Relaxed structures: SnTe2

A second layer was laid on a sheet of SnTe2, in different stackings. The atoms and the in-plane lattice relaxed, and the threefold axis kept the layers from sliding.

A sheet of SnTe2, relaxed in PBE+D3(BJ) (Quantum ESPRESSO):
3
Lattice="2.0276 3.5119 0 -4.0552 0 0 0 0 16.3788" pbc="T T F"
Te 0 0 6.39
Sn -2.028 1.171 8.189
Te 0 2.341 9.989

A sheet of SnTe2, two layers, parallel, Te over Te, relaxed in PBE+D3(BJ) (Quantum ESPRESSO):
6
Lattice="2.0271 3.511 0 -4.0542 0 0 0 0 23.8377" pbc="T T F"
Te -2.027 1.17 6.442
Sn 0 2.341 8.241
Te 0 0 10.049
Te 0 0 13.789
Sn -2.027 1.17 15.597
Te 0 2.341 17.396

A sheet of SnTe2, two layers, parallel, Te over a deeper Te, relaxed in PBE+D3(BJ) (Quantum ESPRESSO) (doubtful):
6
Lattice="2.0903 3.6205 0 -4.1806 0 0 0 0 23.1377" pbc="T T F"
Te -2.09 1.207 6.918
Sn 0 2.414 8.641
Te 0 0 10.449
Te -2.09 1.207 12.689
Sn 0 2.414 14.496
Te 0 0 16.22

A sheet of SnTe2, two layers, turned 180°, Te over Sn, relaxed in PBE+D3(BJ) (Quantum ESPRESSO):
6
Lattice="2.0685 3.5828 0 -4.137 0 0 0 0 23.1377" pbc="T T F"
Te -2.069 1.194 6.776
Sn 0 2.389 8.515
Te 0 0 10.362
Te 0 2.389 12.812
Sn -2.069 1.194 14.6
Te 0 0 16.347

A sheet of SnTe2, two layers, turned 180°, Te over Te, relaxed in PBE+D3(BJ) (Quantum ESPRESSO):
6
Lattice="2.0244 3.5063 0 -4.0487 0 0 0 0 23.8377" pbc="T T F"
Te -2.024 1.169 6.406
Sn 0 2.338 8.212
Te 0 0 10.021
Te 0 0 13.817
Sn 0 2.338 15.626
Te -2.024 1.169 17.432
